Y4MgZnSe8 (F-43m)

This crystal was modelled from Y2ZnSe4 (Fd-3m) by replacing 50% of the Zn by Mg in an ordered pattern.

PBE: plane-wave DFT (GPAW), gave the structure
PBE0: hybrid DFT (VASP), at the PBE geometry
PET-OMAD-S: machine-learned potential, relaxed for itself
r2SCAN: meta-GGA DFT (VASP), at the PBE geometry

Computing times, on virtual CPUs of a shared server
Method | k-points | One run
PBE (GPAW) | 4×4×4 | 7.3 min on 2 CPUs
r2SCAN (VASP) | 4×4×4 | not given
PBE0 (VASP) | 2×2×2 | not given
PET-OMAD-S | n/a | under 1 s on 1 CPU
One run is the wall time to compute the 14-atom cell from scratch, at fixed geometry with those k-points, plus any analysis of its bands, orbitals and charges, which differs between methods.

The crystal is cubic (F-43m). Its primitive cell in POSCAR format:
Y4MgZnSe8
1.0
0 5.7976 5.7976
5.7976 0 5.7976
5.7976 5.7976 0
Mg Zn Se Y
1 1 8 4
Direct
0.25 0.25 0.25
0 0 0
0.8613 0.3796 0.3796
0.3796 0.8613 0.3796
0.3796 0.3796 0.8613
0.3796 0.3796 0.3796
0.3803 0.8732 0.8732
0.8732 0.3803 0.8732
0.8732 0.8732 0.3803
0.8732 0.8732 0.8732
0.1249 0.625 0.625
0.625 0.1249 0.625
0.625 0.625 0.1249
0.625 0.625 0.625

Y has 6 Se at 2.85 to 2.88 Å; Mg has 4 Se at 2.60 Å; Zn has 4 Se at 2.55 Å.

At 0 K, PBE finds no imaginary vibration at the zone centre.

Band gap (eV): PBE gives 0.70, PBE0 gives 2.28, r2SCAN gives 1.16
Formation energy (eV/atom): PBE gives −1.627, PET-OMAD-S gives −1.599
Volume per atom (Å³): PBE gives 27.84, PET-OMAD-S gives 26.75
Bulk modulus (GPa): PBE gives 53, PET-OMAD-S gives 56
Harmonic-mean electron mass (m_e): PBE gives 0.227, r2SCAN gives 0.271
Harmonic-mean hole mass (m_e): PBE gives 0.42, r2SCAN gives 0.48

In PBE the gap is direct; the valence edge is mainly Se p; the conduction edge is mainly Y d and Zn s.